Crystal record: TiPt2Al (P4/mmm)

This crystal was modelled from TiCu2Al (P4/mmm) by replacing Cu by Pt.

Method
r2SCAN: meta-GGA DFT (our DFT code), gave the structure
HSE06: hybrid DFT (our DFT code), relaxed for itself
PBEsol: plane-wave DFT (our DFT code), relaxed for itself
MACE-MPA-0: machine-learned potential, relaxed for itself

Computing times, on virtual CPUs of a shared AMD EPYC server
Method | k-points | One run
r2SCAN (our DFT code) | 14×14×6 | 35 s on 1 CPU
r2SCAN (VASP) | 14×14×6 | not given
PBEsol (our DFT code) | 14×14×6 | 24 s on 1 CPU
v2-sregTM (VASP) | 14×14×6 | not given
LAK (VASP) | 14×14×6 | not given
HSE06 (our DFT code) | 11×11×5 | 78 s on 4 CPUs
HSE12 (our DFT code) | 11×11×5 | 66 s on 4 CPUs
RPA@PBEsol (VASP) | n/a | not given
MACE-MPA-0 | n/a | under 1 s on 1 CPU
One run is the wall time to compute the 4-atom cell from scratch, at fixed geometry with those k-points, plus any analysis of its bands, orbitals and charges, which differs between methods. The RPA's time for a cell covers about twenty starts of its program, on the primitive cell and several k-meshes, which count as one run.

r2SCAN: This metal's shear constants change too much with the k-mesh or smearing to give. The Fermi velocity is from interpolated bands, which at times puts it 10 to 20% too low. HSE06 tends to make a metal's bands too wide and its moments too large, so a GGA is often nearer to measurement. The density of states is a broadened average over interpolated bands, and can be 20% or more from the value at the Fermi level itself.

Structure
The crystal is tetragonal (P4/mmm). Its primitive cell in extended XYZ format, in Å:
4
Lattice="2.8632 0 0 0 2.8632 0 0 0 7.2064" pbc="T T T"
Al 0 0 0
Ti 0 0 3.603
Pt 1.432 1.432 1.658
Pt 1.432 1.432 5.549

Properties
Property | r2SCAN | HSE06 | PBEsol | MACE-MPA-0
Formation energy (eV/atom) | −1.027 | −1.102 | −0.978 | −0.977
Volume per atom (Å³) | 14.77 | 14.64 | 14.56 | 14.90
Bulk modulus (GPa) | 207 | 212 | 212 | 201
Density of states at E_F (states/eV per atom) | 0.71 | 0.35 | 0.67 | n/a
Shear modulus (GPa) | n/a | 88 | 80 | 77
Debye temperature from elasticity (K) | n/a | 353 | 337 | 330
Highest phonon at Γ (cm⁻¹) | n/a | 364 | 345 | 294
Mean Fermi velocity (10⁵ m/s) | 3.7 | 5.5 | 3.8 | n/a

It has no band gap in r2SCAN, and the states at the Fermi level are mainly Ti d and Pt d. It has none in HSE06 or HSE12 either. The force field EAM disagrees on the shear modulus, giving 47 GPa.

Stability
At 0 K, PBEsol finds no imaginary vibration at the zone centre. The RPA's numerical error is about 5 meV per atom in a crystal with a clear gap and 15 in one without (40 in a magnetic metal), or at times three times that, so it doesn't resolve smaller differences. In RPA@PBEsol (VASP), at the r2SCAN geometry and so with some strain energy, this crystal's formation energy from the elements is −0.989 eV/atom.